Relaxed structures from a DFT study of interstitial Mn in ZnO (P63mc)

They can include metastable forms and reference structures, such as a clean host or a free molecule. Learned potentials proposed many of the starting structures, and made any amorphous part.

A periodic cell (MnO70Zn70, charge +3, atomic moments summing to 3.9 μB), relaxed in r2SCAN:
141
Lattice="9.7064 5.604 -5.2116 3.2355 11.208 5.2116 11.3242 -2.802 5.2116" pbc="T T T"
Mn 9.724 5.842 -4.338
O 11.236 4.744 -3.354
O 8.329 4.866 -3.421
O 9.726 7.35 -3.146
Zn 6.446 3.727 -2.627
Zn 9.739 3.648 -2.536
Zn 11.473 6.587 -2.408
Zn 7.97 6.654 -2.419
O 6.487 3.74 -0.69
O 12.926 3.776 -0.681
O 9.724 9.299 -0.657
O 16.19 3.735 -0.632
O 9.703 3.752 -0.621
O 14.573 6.55 -0.612
O 12.959 9.327 -0.608
O 11.324 12.122 -0.626
O 8.082 6.522 -0.529
O 11.354 6.53 -0.509
O 1.393 0.843 -0.379
Zn 12.943 1.913 -0.058
Zn 3.18 1.848 0.037
Zn 6.426 1.871 -0.012
Zn 9.637 1.871 -0.021
Zn 4.841 4.635 -0.006
Zn 17.806 4.641 0.014
Zn 14.559 4.684 -0.012
Zn 6.423 7.439 0.048
Zn 16.197 7.459 0.037
Zn 8.106 10.223 -0.02
Zn 11.333 10.239 0
Zn 14.568 10.256 0.045
Zn 12.935 13.026 0.013
Zn 8.074 4.64 0.052
Zn 11.328 4.646 0.067
Zn 9.714 7.469 0.064
Zn 12.994 7.489 0.093
O 9.639 1.905 1.943
O 13.022 1.929 1.917
O 4.832 -0.91 1.968
O 3.254 1.869 1.991
O 6.469 1.869 1.956
O 16.216 1.879 1.951
O 1.628 4.628 1.974
O 4.862 4.65 1.962
O 8.063 4.656 2
O 11.316 4.653 2.022
O 14.568 4.689 1.96
O 17.775 4.671 1.978
O 6.468 7.437 2.003
O 19.424 7.413 1.983
O 9.704 7.463 2.023
O 16.176 7.479 2.018
O 8.136 10.294 1.957
O 11.347 10.26 1.978
O 14.559 10.271 2.029
O 17.771 10.254 2.022
O 9.734 13.109 1.951
O 12.933 13.067 1.984
O 16.134 13.103 1.984
O 12.948 7.476 2.056
Zn 11.338 1.179 2.43
Zn 6.568 9.299 2.54
Zn 4.883 0.946 2.632
Zn 8.066 0.943 2.625
Zn 14.58 0.951 2.597
Zn 3.262 3.744 2.635
Zn 6.461 3.719 2.64
Zn 16.147 3.741 2.61
Zn 9.675 3.758 2.639
Zn 12.968 3.778 2.627
Zn 4.863 6.498 2.632
Zn 8.093 6.513 2.625
Zn 11.323 6.529 2.639
Zn 14.567 6.532 2.647
Zn 17.78 6.546 2.63
Zn 21.052 6.503 2.578
Zn 9.732 9.334 2.611
Zn 19.393 9.296 2.596
Zn 8.114 12.148 2.596
Zn 11.314 12.113 2.596
Zn 14.554 12.128 2.637
Zn 17.761 12.135 2.584
Zn 16.172 14.969 2.571
Zn 12.947 9.342 2.672
Zn 16.16 9.331 2.677
Zn 11.269 -0.694 4.312
O 11.332 1.148 4.452
O 6.639 9.242 4.526
O 20.874 12.034 4.516
O 9.791 -1.957 4.624
O 8.109 0.895 4.599
O 14.534 0.882 4.57
O 6.465 3.715 4.611
O 9.69 3.742 4.604
O 16.168 3.698 4.578
O 12.961 3.753 4.591
O 4.851 6.526 4.608
O 8.108 6.491 4.6
O 11.329 6.529 4.62
O 14.57 6.52 4.631
O 17.791 6.496 4.609
O 9.742 9.334 4.584
O 19.376 9.284 4.575
O 3.236 9.366 4.62
O 8.019 12.147 4.571
O 11.275 12.141 4.566
O 17.757 12.133 4.563
O 14.532 12.159 4.634
O 12.963 9.344 4.673
O 16.154 9.335 4.687
Zn 5.042 10.017 5.033
Zn 22.459 12.867 4.982
Zn 9.679 1.897 5.231
Zn 12.982 1.905 5.225
Zn 14.575 4.649 5.242
Zn 11.32 4.65 5.202
Zn 6.503 7.381 5.223
Zn 12.944 7.447 5.217
Zn 16.186 7.438 5.223
Zn 9.699 7.468 5.197
Zn 20.995 10.17 5.191
Zn 8.17 10.292 5.213
Zn 11.325 10.288 5.218
Zn 17.813 10.282 5.186
Zn 19.339 13.087 5.19
Zn 8.076 4.639 5.253
Zn 14.555 10.309 5.261
O 11.311 4.604 7.182
O 14.565 4.63 7.22
O 12.922 7.405 7.236
O 9.662 7.483 7.178
O 11.305 10.279 7.21
O 17.805 10.282 7.201
O 16.2 7.429 7.258
O 14.556 10.314 7.38
Zn 16.226 9.298 7.625
Zn 11.232 6.469 7.728
Zn 12.851 9.264 7.715
Zn 12.935 3.698 7.817
Zn 14.562 6.481 7.797
Zn 9.672 9.34 7.815

A periodic cell (MnO70Zn70, charge +2, atomic moments summing to 4.8 μB), relaxed in r2SCAN:
141
Lattice="9.7064 5.604 -5.2116 3.2355 11.208 5.2116 11.3242 -2.802 5.2116" pbc="T T T"
Mn 9.701 5.948 -4.296
O 8.16 4.746 -3.322
O 11.248 4.748 -3.316
O 9.709 7.402 -2.986
Zn 9.705 3.669 -2.555
Zn 6.507 3.756 -2.625
Zn 7.954 6.601 -2.397
Zn 11.459 6.598 -2.391
O 6.483 3.727 -0.659
O 12.929 3.76 -0.668
O 1.55 0.854 -0.61
O 9.706 3.747 -0.619
O 16.2 3.718 -0.624
O 14.571 6.528 -0.613
O 9.715 9.32 -0.611
O 12.95 9.315 -0.612
O 11.32 12.118 -0.616
O 8.068 6.511 -0.494
O 11.358 6.525 -0.483
Zn 12.95 1.893 -0.062
Zn 3.207 1.843 0.017
Zn 6.447 1.866 0.001
Zn 9.655 1.867 -0.031
Zn 4.848 4.632 -0.011
Zn 17.821 4.634 0.012
Zn 14.569 4.655 -0.011
Zn 16.196 7.44 0.026
Zn 9.705 7.47 0.048
Zn 8.09 10.233 -0.003
Zn 11.333 10.241 0.017
Zn 14.564 10.24 0.035
Zn 12.938 13.022 0.017
Zn 8.075 4.627 0.066
Zn 11.329 4.639 0.066
Zn 6.417 7.443 0.055
Zn 12.998 7.478 0.09
O 9.64 1.898 1.939
O 13.016 1.914 1.917
O 4.832 -0.928 1.982
O 3.25 1.861 1.984
O 6.47 1.857 1.972
O 16.204 1.861 1.971
O 1.62 4.632 1.982
O 4.856 4.642 1.965
O 8.065 4.647 2.018
O 11.318 4.646 2.026
O 14.566 4.677 1.963
O 17.778 4.661 1.982
O 6.46 7.43 2.014
O 19.417 7.428 1.982
O 9.703 7.461 2.021
O 16.18 7.465 2.006
O 8.118 10.285 1.975
O 11.349 10.258 1.995
O 14.56 10.262 2.017
O 17.775 10.253 2.007
O 9.724 13.097 1.969
O 12.94 13.061 1.992
O 16.138 13.095 1.987
O 12.954 7.473 2.054
Zn 11.335 1.151 2.426
Zn 4.875 0.934 2.627
Zn 8.071 0.926 2.62
Zn 14.578 0.936 2.604
Zn 3.251 3.735 2.627
Zn 6.455 3.711 2.637
Zn 9.681 3.748 2.641
Zn 16.151 3.727 2.609
Zn 12.966 3.76 2.625
Zn 4.85 6.491 2.631
Zn 8.092 6.513 2.623
Zn 11.324 6.527 2.627
Zn 14.571 6.523 2.639
Zn 17.789 6.534 2.628
Zn 21.037 6.522 2.617
Zn 6.546 9.293 2.566
Zn 9.726 9.333 2.61
Zn 19.395 9.303 2.598
Zn 8.116 12.147 2.612
Zn 11.312 12.119 2.603
Zn 14.555 12.119 2.635
Zn 17.764 12.131 2.584
Zn 16.147 14.969 2.576
Zn 12.951 9.338 2.672
Zn 16.167 9.323 2.652
Zn 11.339 -0.732 4.282
O 11.332 1.119 4.454
O 6.603 9.249 4.55
O 20.902 12.046 4.524
O 9.789 -1.943 4.605
O 8.11 0.889 4.595
O 14.54 0.892 4.578
O 6.465 3.701 4.609
O 9.693 3.732 4.605
O 12.956 3.741 4.59
O 16.164 3.699 4.581
O 4.85 6.508 4.607
O 8.101 6.492 4.6
O 11.325 6.523 4.608
O 14.566 6.513 4.618
O 17.791 6.494 4.604
O 3.238 9.33 4.609
O 9.733 9.327 4.586
O 19.385 9.288 4.575
O 8.057 12.133 4.586
O 11.291 12.131 4.575
O 14.541 12.136 4.632
O 17.768 12.12 4.561
O 12.964 9.337 4.668
O 16.163 9.324 4.651
Zn 5.01 10.072 5.074
Zn 22.492 12.872 5.06
Zn 9.686 1.88 5.23
Zn 12.975 1.891 5.232
Zn 8.077 4.636 5.24
Zn 11.321 4.649 5.202
Zn 14.566 4.646 5.24
Zn 6.492 7.39 5.222
Zn 12.943 7.441 5.21
Zn 16.182 7.438 5.215
Zn 9.699 7.46 5.197
Zn 20.996 10.186 5.211
Zn 8.152 10.275 5.224
Zn 11.322 10.276 5.217
Zn 17.808 10.265 5.197
Zn 19.352 13.064 5.211
Zn 14.572 10.28 5.269
O 11.314 4.608 7.181
O 14.557 4.624 7.216
O 12.927 7.402 7.217
O 16.198 7.406 7.218
O 9.67 7.47 7.177
O 11.301 10.265 7.206
O 17.818 10.276 7.188
O 14.567 10.299 7.351
Zn 11.25 6.473 7.744
Zn 12.861 9.261 7.722
Zn 16.274 9.262 7.726
Zn 12.931 3.697 7.828
Zn 14.564 6.481 7.806
Zn 9.671 9.323 7.824

A periodic cell (MnO70Zn70, charge +4, atomic moments summing to 2.9 μB), relaxed in r2SCAN:
141
Lattice="9.7064 5.604 -5.2116 3.2355 11.208 5.2116 11.3242 -2.802 5.2116" pbc="T T T"
Mn 9.703 5.857 -4.271
O 8.305 4.835 -3.371
O 11.093 4.838 -3.357
O 9.708 7.252 -3.128
Zn 6.443 3.723 -2.617
Zn 9.697 3.624 -2.496
Zn 7.894 6.588 -2.378
Zn 11.519 6.583 -2.362
O 6.484 3.749 -0.679
O 12.934 3.793 -0.676
O 9.731 9.271 -0.661
O 16.23 3.741 -0.619
O 9.708 3.757 -0.592
O 14.578 6.549 -0.591
O 12.961 9.324 -0.58
O 16.163 9.32 -0.574
O 11.333 12.114 -0.621
O 14.546 12.119 -0.584
O 8.086 6.509 -0.504
O 11.367 6.526 -0.48
O 12.939 15.012 -0.545
O 19.65 3.66 -0.259
O 1.376 0.856 -0.249
Zn 6.412 1.885 -0.008
Zn 9.626 1.877 -0.008
Zn 12.95 1.925 -0.048
Zn 4.837 4.634 0.014
Zn 14.588 4.683 0.003
Zn 8.117 10.216 -0.014
Zn 11.331 10.234 0.013
Zn 12.934 13.039 0.016
Zn 3.187 1.863 0.065
Zn 8.073 4.626 0.082
Zn 11.334 4.638 0.091
Zn 17.826 4.658 0.054
Zn 6.426 7.429 0.067
Zn 9.719 7.448 0.081
Zn 13.004 7.491 0.123
Zn 16.202 7.462 0.055
Zn 14.563 10.251 0.093
O 13.03 1.936 1.92
O 9.729 13.108 1.95
O 4.828 -0.894 1.981
O 3.263 1.875 2.017
O 6.468 1.884 1.961
O 9.631 1.912 1.95
O 16.218 1.883 1.96
O 1.618 4.605 1.978
O 4.85 4.646 1.979
O 11.312 4.642 2.041
O 8.055 4.654 2.024
O 14.565 4.688 1.967
O 17.758 4.67 2.009
O 6.46 7.434 2.025
O 19.432 7.39 1.973
O 9.697 7.459 2.036
O 16.184 7.477 2.038
O 8.127 10.295 1.958
O 11.343 10.253 1.996
O 17.778 10.253 2.038
O 12.932 13.066 1.985
O 16.126 13.12 1.976
O 12.945 7.475 2.089
O 14.558 10.261 2.09
Zn 11.338 1.236 2.444
Zn 8.06 0.959 2.635
Zn 14.584 0.953 2.604
Zn 16.13 3.736 2.632
Zn 12.972 3.785 2.646
Zn 4.855 6.49 2.648
Zn 8.088 6.509 2.644
Zn 11.312 6.519 2.647
Zn 14.572 6.528 2.649
Zn 17.791 6.542 2.641
Zn 21.044 6.507 2.592
Zn 6.569 9.295 2.555
Zn 9.72 9.332 2.61
Zn 19.406 9.281 2.575
Zn 8.111 12.148 2.604
Zn 11.308 12.113 2.585
Zn 14.553 12.141 2.631
Zn 17.767 12.144 2.563
Zn 16.227 14.943 2.598
Zn 4.899 0.965 2.656
Zn 3.256 3.749 2.666
Zn 6.45 3.729 2.669
Zn 9.664 3.762 2.662
Zn 12.927 9.333 2.707
Zn 16.181 9.321 2.694
Zn 11.329 -0.756 4.195
O 11.338 1.097 4.446
O 6.62 9.256 4.548
O 20.875 12.041 4.518
O 17.759 12.155 4.542
O 8.105 0.884 4.603
O 14.539 0.877 4.571
O 9.687 3.721 4.623
O 12.963 3.735 4.608
O 16.167 3.695 4.598
O 8.101 6.488 4.618
O 11.313 6.517 4.628
O 14.573 6.505 4.636
O 17.811 6.482 4.617
O 9.719 9.335 4.583
O 19.407 9.266 4.553
O 8.01 12.153 4.578
O 11.267 12.162 4.558
O 14.532 12.191 4.629
O 16.182 9.321 4.743
O 12.947 9.337 4.751
Zn 5.044 10.083 5.023
Zn 22.445 12.885 4.991
Zn 14.574 10.338 5.141
Zn 17.877 10.305 5.134
Zn 9.694 1.859 5.215
Zn 12.973 1.876 5.221
Zn 11.32 4.636 5.204
Zn 6.489 7.386 5.207
Zn 12.939 7.393 5.202
Zn 16.202 7.388 5.217
Zn 9.691 7.47 5.198
Zn 21.008 10.173 5.189
Zn 8.159 10.302 5.226
Zn 11.272 10.319 5.193
Zn 19.34 13.089 5.206
Zn 8.076 4.634 5.263
Zn 14.574 4.635 5.265
O 11.32 4.605 7.185
O 14.56 4.64 7.246
O 9.668 7.499 7.178
O 11.291 10.299 7.204
O 17.842 10.309 7.154
O 12.928 7.406 7.257
O 16.199 7.423 7.262
Zn 16.249 9.316 7.347
Zn 12.882 9.293 7.38
O 14.563 10.321 7.353
Zn 11.226 6.467 7.729
Zn 12.934 3.687 7.821
Zn 14.568 6.486 7.834
Zn 9.675 9.347 7.832

A periodic cell (MnO70Zn70, charge +3, atomic moments summing to 3.9 μB), relaxed in r2SCAN:
141
Lattice="9.7064 5.604 -5.2116 3.2355 11.208 5.2116 11.3242 -2.802 5.2116" pbc="T T T"
O 11.356 4.692 -3.272
O 9.753 7.475 -3.268
O 8.108 4.666 -3.221
Zn 6.464 3.803 -2.76
Zn 9.741 3.733 -2.62
Zn 8.116 6.55 -2.615
Zn 11.304 6.511 -2.629
Zn 6.701 1.719 -0.889
O 1.455 0.846 -0.709
O 11.346 6.555 -0.691
O 9.652 3.741 -0.65
O 12.905 3.751 -0.643
O 16.148 3.756 -0.598
O 8.074 6.474 -0.64
O 9.684 9.299 -0.644
O 12.964 9.329 -0.634
O 11.321 12.112 -0.575
O 4.849 1.123 -0.513
O 14.552 6.541 -0.534
O 16.198 9.361 -0.517
O 6.283 3.604 -0.427
Zn 2.932 1.854 -0.242
Zn 4.697 4.937 -0.233
Zn 12.992 13.041 -0.084
Zn 9.773 1.886 0.003
Zn 12.933 1.892 0.006
Zn 8.048 4.634 0.04
Zn 14.512 4.648 0.043
Zn 11.287 4.683 -0.012
Zn 17.778 4.704 -0.018
Zn 9.7 7.432 -0.008
Zn 6.533 7.515 -0.003
Zn 12.926 7.475 0.048
Zn 11.301 10.214 -0.036
Zn 8.107 10.268 0.019
Zn 16.19 7.472 0.061
Zn 14.556 10.274 0.057
Mn 5.059 2.695 0.85
O 3.51 1.972 1.779
O 4.889 4.471 1.813
O 11.332 10.191 1.928
O 13.043 13.111 1.893
O 16.202 13.073 1.947
O 4.853 -0.953 1.98
O 9.686 1.889 1.963
O 12.894 1.897 1.984
O 16.155 1.903 2.039
O 1.6 4.672 1.983
O 8.108 4.674 1.991
O 11.308 4.69 1.955
O 14.528 4.678 2.001
O 17.841 4.692 1.962
O 6.488 7.427 1.967
O 9.707 7.471 1.96
O 12.924 7.456 1.997
O 16.174 7.467 2.024
O 19.411 7.498 1.988
O 8.089 10.271 2.015
O 14.546 10.268 2.012
O 6.415 1.91 2.071
O 17.805 10.28 2.053
O 9.752 13.051 2.177
Zn 11.561 12.023 2.415
Zn 16.19 3.834 2.535
Zn 7.998 12.122 2.501
Zn 8.086 0.949 2.58
Zn 11.289 0.934 2.603
Zn 14.497 0.971 2.553
Zn 9.737 3.738 2.635
Zn 12.906 3.761 2.623
Zn 4.885 6.492 2.553
Zn 8.124 6.539 2.635
Zn 11.31 6.537 2.636
Zn 14.544 6.545 2.628
Zn 20.998 6.537 2.595
Zn 17.807 6.554 2.621
Zn 6.463 9.303 2.599
Zn 9.714 9.321 2.618
Zn 12.95 9.302 2.641
Zn 16.176 9.34 2.634
Zn 14.614 12.137 2.606
Zn 17.802 12.156 2.636
Zn 16.174 14.915 2.598
Zn 3.164 3.79 2.663
Zn 19.414 9.341 2.679
Zn 4.918 0.782 2.782
Zn 6.623 3.772 2.793
O 11.541 12.026 4.439
O 16.18 3.92 4.527
O 4.893 6.487 4.511
O 3.222 9.301 4.545
O 9.648 -1.893 4.573
O 11.295 0.934 4.583
O 8.076 0.959 4.563
O 14.518 0.954 4.574
O 9.701 3.756 4.602
O 12.918 3.76 4.603
O 8.109 6.549 4.599
O 11.297 6.551 4.605
O 14.542 6.571 4.601
O 17.821 6.559 4.593
O 12.942 9.318 4.601
O 16.172 9.347 4.616
O 6.494 9.366 4.575
O 9.686 9.394 4.592
O 14.589 12.146 4.57
O 17.793 12.163 4.624
O 19.427 9.357 4.682
O 21.021 12.126 4.679
Zn 11.222 -0.929 5.179
Zn 9.681 1.894 5.223
Zn 12.862 1.911 5.222
Zn 14.502 4.735 5.222
Zn 6.483 7.475 5.185
Zn 9.703 7.513 5.244
Zn 12.916 7.464 5.238
Zn 16.184 7.467 5.189
Zn 4.83 10.204 5.176
Zn 11.343 10.232 5.243
Zn 8.082 10.316 5.233
Zn 14.539 10.285 5.197
Zn 17.769 10.294 5.209
Zn 19.399 13.104 5.218
Zn 22.678 13.067 5.193
Zn 8.127 4.712 5.301
Zn 11.299 4.698 5.261
Zn 21.055 10.263 5.263
O 14.574 4.592 7.195
O 11.316 4.671 7.243
O 12.928 7.446 7.218
O 16.179 7.422 7.17
O 9.72 7.47 7.223
O 11.294 10.29 7.201
O 14.502 10.286 7.176
O 17.738 10.288 7.235
Zn 16.081 9.29 7.715
Zn 14.554 6.498 7.777
Zn 9.711 9.321 7.848
Zn 12.907 9.324 7.808
Zn 12.919 3.741 7.854
Zn 11.319 6.532 7.881

A periodic cell (MnO36Zn36, charge +3, atomic moments summing to 3.9 μB), relaxed in r2SCAN:
73
Lattice="9.7064 0 0 4.8532 8.406 0 0 0 10.4233" pbc="T T T"
Zn 4.88 4.673 0.011
Zn 6.461 7.437 0.004
Zn 9.71 7.467 0.041
Zn 6.464 1.833 0.053
Zn 12.931 7.472 0.054
Zn 3.329 1.734 0.194
Zn 11.285 4.821 0.205
Zn 9.6 1.766 0.261
O 4.796 4.628 1.939
O 6.473 1.831 2.012
O 8.108 4.628 1.952
O 6.457 7.472 1.962
O 9.716 7.475 1.999
O 12.928 7.486 2.01
O 3.228 1.84 2.099
O 11.305 4.677 2.11
O 9.724 1.861 2.158
Zn 8.093 6.521 2.542
Zn 6.449 3.714 2.55
Zn 4.827 6.514 2.559
Zn 1.631 0.874 2.73
Zn 4.879 0.906 2.701
Zn 8.06 0.911 2.715
Zn 3.219 3.716 2.686
Zn 9.683 3.747 2.736
Zn 11.323 6.582 2.692
O 6.467 3.709 4.52
O 4.831 6.538 4.528
O 8.132 6.554 4.515
O 1.636 0.911 4.733
O 4.864 0.951 4.674
O 8.133 0.964 4.696
O 3.245 3.734 4.663
O 9.716 3.762 4.748
O 11.345 6.586 4.657
Zn 4.902 4.69 5.132
Zn 8.01 4.717 5.104
Zn 6.481 7.375 5.11
Zn 3.264 1.879 5.25
Zn 9.741 1.88 5.208
Zn 11.377 4.736 5.196
Zn 9.702 7.479 5.247
Zn 6.492 1.887 5.255
Zn 12.979 7.487 5.258
O 4.961 4.715 7.121
O 7.937 4.737 7.101
O 6.468 7.27 7.099
O 6.516 1.852 7.234
O 9.698 7.479 7.229
O 12.978 7.535 7.236
O 3.154 1.917 7.326
O 11.364 4.667 7.253
Zn 9.568 3.986 7.423
O 9.925 1.999 7.491
Zn 1.709 0.623 7.574
Zn 3.418 3.861 7.642
Zn 4.881 0.939 7.839
Zn 6.464 3.697 7.843
Zn 4.821 6.528 7.837
Zn 11.352 6.604 7.838
Zn 8.141 0.974 7.897
Zn 8.114 6.531 7.859
Mn 11.214 2.742 8.802
O 2.966 3.576 9.708
O 4.857 0.918 9.802
O 1.611 0.973 9.767
O 6.447 3.703 9.806
O 9.804 3.664 9.765
O 4.825 6.507 9.801
O 8.091 6.507 9.816
O 11.326 6.547 9.805
O 8.097 0.931 9.85
Zn 8.088 4.629 10.413

A periodic cell (MnO36Zn36, charge +2, atomic moments summing to 4.8 μB), relaxed in r2SCAN:
73
Lattice="9.7064 0 0 4.8532 8.406 0 0 0 10.4233" pbc="T T T"
Zn 3.228 1.844 0.028
Zn 6.461 1.866 0.035
Zn 9.683 1.852 0.028
Zn 11.302 4.663 0.031
Zn 9.686 7.447 0.038
Zn 12.941 7.447 0.036
O 4.968 4.723 1.891
O 7.958 4.716 1.905
O 6.457 7.308 1.893
O 6.447 1.845 2.011
O 12.922 7.448 2.013
O 9.688 7.457 2.014
O 3.147 1.888 2.078
O 9.732 1.874 2.061
O 11.306 4.583 2.07
Zn 1.575 0.682 2.38
Zn 3.419 3.845 2.36
Zn 9.487 3.817 2.438
Zn 4.828 0.915 2.626
Zn 8.059 0.909 2.626
Zn 6.452 3.691 2.633
Zn 4.819 6.527 2.632
Zn 8.088 6.528 2.632
Zn 11.299 6.519 2.623
Mn 1.645 2.782 3.658
O 4.858 0.908 4.597
O 8.067 0.907 4.596
O 1.613 0.965 4.574
O 3.199 3.699 4.581
O 6.467 3.711 4.596
O 9.746 3.692 4.565
O 4.845 6.525 4.594
O 8.087 6.524 4.595
O 11.315 6.54 4.593
Zn 4.856 4.658 5.22
Zn 8.079 4.658 5.217
Zn 6.468 7.457 5.219
Zn 12.934 7.455 5.248
Zn 6.466 1.845 5.253
Zn 9.704 7.458 5.254
Zn 3.366 1.784 5.417
Zn 9.579 1.78 5.388
Zn 11.33 4.802 5.392
O 6.451 1.822 7.216
O 4.817 4.635 7.183
O 8.091 4.635 7.176
O 6.454 7.474 7.181
O 9.706 7.457 7.217
O 12.901 7.457 7.211
O 3.222 1.843 7.319
O 9.684 1.844 7.299
O 11.309 4.649 7.298
Zn 6.453 3.703 7.775
Zn 4.825 6.52 7.766
Zn 8.074 6.516 7.774
Zn 1.595 0.893 7.907
Zn 4.864 0.888 7.912
Zn 8.044 0.892 7.904
Zn 3.231 3.724 7.91
Zn 9.675 3.722 7.9
Zn 11.303 6.538 7.906
O 6.463 3.696 9.745
O 4.817 6.538 9.737
O 8.101 6.532 9.745
O 1.602 0.91 9.887
O 4.839 0.917 9.876
O 8.075 0.915 9.869
O 3.226 3.724 9.894
O 9.688 3.722 9.875
O 11.312 6.519 9.871
Zn 4.893 4.687 10.325
Zn 8.035 4.681 10.345
Zn 6.461 7.396 10.329

A periodic cell (MnO36Zn36, charge +4, atomic moments summing to 2.9 μB), relaxed in r2SCAN:
73
Lattice="9.7064 0 0 4.8532 8.406 0 0 0 10.4233" pbc="T T T"
Zn 8.08 4.647 0.009
Zn 5.264 2.56 1.195
O 9.729 1.821 1.925
O 3.396 1.868 1.906
O 4.914 4.512 1.938
O 11.31 4.655 1.913
O 6.5 7.446 1.939
O 12.977 7.441 1.931
O 9.726 7.465 1.947
O 8.084 4.638 1.968
Zn 1.651 0.904 2.543
Zn 4.89 6.504 2.541
Zn 8.157 0.87 2.599
O 6.425 1.88 2.568
Zn 9.721 3.696 2.55
Zn 3.144 3.759 2.622
Zn 8.112 6.516 2.551
Zn 11.345 6.508 2.551
Zn 4.727 0.691 2.913
Zn 6.601 3.937 2.937
O 1.682 0.899 4.496
O 9.745 3.712 4.51
O 4.909 6.49 4.495
O 8.127 6.514 4.519
O 11.349 6.492 4.513
O 8.184 0.864 4.624
O 3.234 3.717 4.553
Zn 6.529 1.804 4.774
O 4.84 0.869 4.868
O 6.502 3.746 4.901
Zn 9.801 1.867 5.12
Zn 6.512 7.443 5.141
Zn 12.977 7.371 5.117
Zn 3.169 1.903 5.222
Zn 4.758 4.707 5.21
Zn 8.254 4.712 5.222
Zn 11.328 4.651 5.203
Zn 9.752 7.305 5.241
O 9.792 1.879 7.103
O 12.957 7.344 7.1
O 6.504 7.428 7.119
O 3.227 1.874 7.212
Zn 6.501 3.773 7.234
O 4.826 4.632 7.201
O 11.331 4.637 7.165
O 8.162 4.653 7.2
O 9.733 7.384 7.219
Zn 4.79 0.846 7.351
Zn 8.333 0.76 7.494
O 6.537 1.803 7.635
Zn 1.631 0.862 7.755
Zn 3.208 3.728 7.82
Zn 9.752 3.7 7.82
Zn 4.902 6.511 7.757
Zn 8.081 6.507 7.833
Zn 11.358 6.471 7.814
Mn 6.604 1.804 9.455
O 8.121 0.887 9.614
O 1.581 0.881 9.734
O 4.873 6.578 9.734
O 3.213 3.743 9.801
O 9.657 3.702 9.786
O 8.114 6.508 9.802
O 11.322 6.566 9.779
O 5.017 1.127 9.994
O 6.361 3.49 10.047
Zn 3.079 1.878 10.315
Zn 4.758 4.791 10.335
Zn 9.736 1.864 10.407
Zn 11.266 4.687 10.383
Zn 6.503 7.444 10.412
Zn 12.946 7.417 10.412
Zn 9.721 7.468 10.415

A periodic cell (MnO36Zn36, charge +4, net moment 3 μB), relaxed in HSE06:
73
Lattice="9.7064 0 0 4.8532 8.406 0 0 0 10.4233" pbc="T T T"
Zn 3.222 1.847 0.07
Zn 6.501 1.845 0.067
Mn 9.711 0.305 1.01
O 4.856 4.66 1.935
O 8.087 4.668 1.94
O 11.331 4.668 1.939
O 9.712 7.483 1.94
O 6.232 7.664 1.885
O 13.18 7.663 1.878
O 3.239 1.865 2.027
O 6.476 1.866 2.025
O 9.71 1.657 2.162
Zn 9.709 3.751 2.54
Zn 4.857 0.937 2.611
Zn 3.255 3.745 2.595
Zn 6.456 3.744 2.597
Zn 8.155 6.506 2.562
Zn 11.275 6.51 2.559
Zn 4.854 6.407 2.694
Zn 1.817 0.972 2.907
Zn 7.894 0.97 2.908
O 9.711 3.732 4.509
O 8.081 6.566 4.491
O 11.344 6.567 4.49
O 4.861 0.937 4.57
O 3.26 3.745 4.553
O 6.458 3.743 4.556
O 4.858 6.515 4.608
O 1.638 0.932 4.821
O 8.077 0.93 4.819
Zn 8.071 4.685 5.107
Zn 11.353 4.685 5.105
Zn 3.34 1.938 5.247
Zn 9.709 1.937 5.196
Zn 6.48 7.379 5.232
Zn 12.945 7.38 5.237
Zn 9.714 7.483 5.165
Zn 6.382 1.936 5.252
Zn 4.859 4.644 5.259
O 8.035 4.686 7.075
O 11.379 4.682 7.073
O 9.709 7.491 7.135
O 3.269 1.879 7.228
O 6.443 1.878 7.234
O 4.855 4.654 7.225
O 6.466 7.422 7.23
O 12.953 7.42 7.235
Zn 1.683 0.889 7.368
Zn 8.026 0.886 7.39
O 9.707 1.887 7.355
Zn 9.706 3.966 7.625
Zn 8.137 6.517 7.74
Zn 11.279 6.513 7.738
Zn 3.229 3.748 7.83
Zn 6.479 3.747 7.83
Zn 4.859 6.488 7.837
Zn 4.854 0.912 7.87
Zn 9.717 2.006 9.406
O 9.711 3.855 9.625
O 8.178 6.474 9.724
O 11.246 6.473 9.722
O 4.859 0.945 9.843
O 3.22 3.675 9.802
O 6.498 3.675 9.803
O 4.862 6.556 9.861
O 1.363 0.866 10.24
O 8.354 0.861 10.232
Zn 12.812 7.285 10.235
Zn 6.617 7.291 10.25
Zn 4.86 4.592 10.396
Zn 8.098 4.616 10.395
Zn 11.326 4.614 10.394
Zn 9.714 7.481 10.396
